Relaxed structures: InGa5Sb6

In InGa5Sb6, one Sb atom in 24 (site 4 of 4) was replaced by As or Se. All runs used one cell of 48 atoms, in which the atoms and the lattice relaxed.

As substituting for Sb (site 4 of 4) in InGa5Sb6 (R3), 1 in 24, relaxed in r2SCAN:
{"group": "R3", "cell": {"a": 15.087, "c": 21.558}, "sites": [["As", "3a", 0, 0, 0.54], ["Ga", "3a", 0, 0, 0.0018], ["Ga", "3a", 0, 0, 0.6578], ["Ga", "9b", 0.0004, 0.3358, 0.8337], ["Ga", "9b", 0.001, 0.5004, 0.0027], ["Ga", "9b", 0.0035, 0.8329, 0.1664], ["Ga", "9b", 0.1602, 0.1582, 0.5022], ["Ga", "9b", 0.1656, 0.1643, 0.8321], ["Ga", "9b", 0.167, 0.8327, 0.9979], ["In", "3a", 0, 0, 0.3323], ["In", "9b", 0.1667, 0.833, 0.6664], ["Sb", "3a", 0, 0, 0.2029], ["Sb", "3a", 0, 0, 0.8775], ["Sb", "9b", 0, 0.5007, 0.54], ["Sb", "9b", 0.0025, 0.501, 0.2033], ["Sb", "9b", 0.0084, 0.3398, 0.0436], ["Sb", "9b", 0.009, 0.8403, 0.0431], ["Sb", "9b", 0.1613, 0.6684, 0.0449], ["Sb", "9b", 0.164, 0.1568, 0.7082], ["Sb", "9b", 0.1679, 0.336, 0.2118]]}

As substituting for Sb (site 4 of 4) in InGa5Sb6 (R3), 1 in 24, relaxed in PBEsol:
{"group": "R3", "cell": {"a": 15.039, "c": 21.473}, "sites": [["As", "3a", 0, 0, 0.5398], ["Ga", "3a", 0, 0, 0.0019], ["Ga", "3a", 0, 0, 0.6573], ["Ga", "9b", 0.0006, 0.3361, 0.8338], ["Ga", "9b", 0.0011, 0.5006, 0.0029], ["Ga", "9b", 0.0037, 0.8329, 0.1666], ["Ga", "9b", 0.1601, 0.1579, 0.5025], ["Ga", "9b", 0.1653, 0.1642, 0.8322], ["Ga", "9b", 0.167, 0.8326, 0.9974], ["In", "3a", 0, 0, 0.332], ["In", "9b", 0.1667, 0.833, 0.6662], ["Sb", "3a", 0, 0, 0.2026], ["Sb", "3a", 0, 0, 0.8777], ["Sb", "9b", 0, 0.5008, 0.5397], ["Sb", "9b", 0.0025, 0.5011, 0.203], ["Sb", "9b", 0.0085, 0.3397, 0.0437], ["Sb", "9b", 0.0091, 0.8402, 0.0432], ["Sb", "9b", 0.1615, 0.6687, 0.0451], ["Sb", "9b", 0.1636, 0.1566, 0.7083], ["Sb", "9b", 0.1681, 0.8319, 0.212]]}

Se substituting for Sb (site 4 of 4) in InGa5Sb6 (R3), 1 in 24, relaxed in r2SCAN:
{"group": "R3", "cell": {"a": 15.17, "c": 21.566}, "sites": [["Ga", "3a", 0, 0, 0.0016], ["Ga", "3a", 0, 0, 0.6631], ["Ga", "9b", 0.001, 0.4999, 0.0027], ["Ga", "9b", 0.0011, 0.336, 0.8331], ["Ga", "9b", 0.0031, 0.8332, 0.1667], ["Ga", "9b", 0.1653, 0.1645, 0.8326], ["Ga", "9b", 0.1666, 0.8329, 0.9976], ["Ga", "9b", 0.1675, 0.1658, 0.5011], ["In", "3a", 0, 0, 0.3331], ["In", "9b", 0.1673, 0.8326, 0.6669], ["Sb", "3a", 0, 0, 0.2032], ["Sb", "3a", 0, 0, 0.877], ["Sb", "9b", 0.0007, 0.499, 0.2036], ["Sb", "9b", 0.0086, 0.3398, 0.043], ["Sb", "9b", 0.0093, 0.8408, 0.0431], ["Sb", "9b", 0.1607, 0.6685, 0.044], ["Sb", "9b", 0.1656, 0.1587, 0.7083], ["Sb", "9b", 0.1659, 0.8325, 0.873], ["Sb", "9b", 0.1664, 0.3345, 0.2118], ["Se", "3a", 0, 0, 0.5401]]}

Se substituting for Sb (site 4 of 4) in InGa5Sb6 (R3), 1 in 24, relaxed in PBEsol:
{"group": "R3", "cell": {"a": 15.108, "c": 21.456}, "sites": [["Ga", "3a", 0, 0, 0.0018], ["Ga", "3a", 0, 0, 0.6624], ["Ga", "9b", 0.0012, 0.5, 0.0032], ["Ga", "9b", 0.0014, 0.3363, 0.8332], ["Ga", "9b", 0.0034, 0.8331, 0.1668], ["Ga", "9b", 0.1652, 0.1644, 0.8325], ["Ga", "9b", 0.1666, 0.8328, 0.9973], ["Ga", "9b", 0.1671, 0.1651, 0.5016], ["In", "3a", 0, 0, 0.3329], ["In", "9b", 0.1674, 0.8325, 0.6669], ["Sb", "3a", 0, 0, 0.203], ["Sb", "3a", 0, 0, 0.877], ["Sb", "9b", 0.0007, 0.4989, 0.2034], ["Sb", "9b", 0.0087, 0.3395, 0.043], ["Sb", "9b", 0.0095, 0.8408, 0.0431], ["Sb", "9b", 0.1611, 0.6688, 0.0442], ["Sb", "9b", 0.1654, 0.1587, 0.7081], ["Sb", "9b", 0.1658, 0.8324, 0.8727], ["Sb", "9b", 0.1664, 0.3346, 0.2122], ["Se", "3a", 0, 0, 0.5399]]}
